K2TlInI4 (P2/m)

This crystal was built from Na2TlInBr4 (P2/m) by replacing Br by I, then replacing Na by K.

How was it computed?
r2SCAN: meta-GGA DFT (our DFT code), gave the structure
HSE06: hybrid DFT (VASP), at the r2SCAN geometry
PBEsol: plane-wave DFT (our DFT code), relaxed for itself

Computing times, on virtual CPUs of a shared AMD EPYC server
Method | k-points | One run
r2SCAN (our DFT code) | 3×5×3 | 47 s on 1 CPU
PBEsol (our DFT code) | 3×5×3 | 34 s on 1 CPU
r2SCAN+rVV10 (our DFT code) | 3×5×3 | 27 s on 1 CPU
HSE06 (VASP) | 2×3×2 | not given
r2SCAN50 (our DFT code) | 2×3×2 | 2.1 min on 1 CPU
One run is the wall time to compute the 8-atom cell from scratch, at fixed geometry with those k-points, plus any analysis of its bands, orbitals and charges, which differs between methods.

Spin-orbit coupling is left out of the properties listed below, though the crystal holds I and Tl. The formation energy's elemental references include the I2 molecule.

Where are the atoms?
The crystal is monoclinic (P2/m). Its primitive cell in JSON:
{"lattice_angstrom": [[8.6412, 0.0, -0.0008], [0.0, 4.9908, 0.0], [-2.8813, 0.0, 8.1997]], "species": ["K", "K", "I", "I", "I", "I", "In", "Tl"], "fractional": [[0.0, 0.0, 0.0], [0.5, 0.5, 0.0], [0.2511, 0.0, 0.7503], [0.7489, 0.0, 0.2497], [0.2511, 0.5, 0.2504], [0.7489, 0.5, 0.7496], [0.5, 0.0, 0.5], [0.0, 0.5, 0.5]]}

What does the calculation predict?
Property | r2SCAN | HSE06 | PBEsol
Band gap (eV) | 3.00 | 3.34 | 2.43
Formation energy (eV/atom) | −1.281 | n/a | −1.127
Volume per atom (Å³) | 44.20 | n/a | 41.92
Bulk modulus (GPa) | n/a | n/a | 15

In r2SCAN the gap is direct; the valence edge is mainly I p and In s; the conduction edge is mainly In p and Tl p. r2SCAN50 typically makes a semiconductor's gap 2.2 eV too wide. The hybrid r2SCAN50 in our DFT code disagrees on the band gap, giving 5.46 eV.

What is known of its stability?
At 0 K, r2SCAN finds a vibration that is very soft or unstable.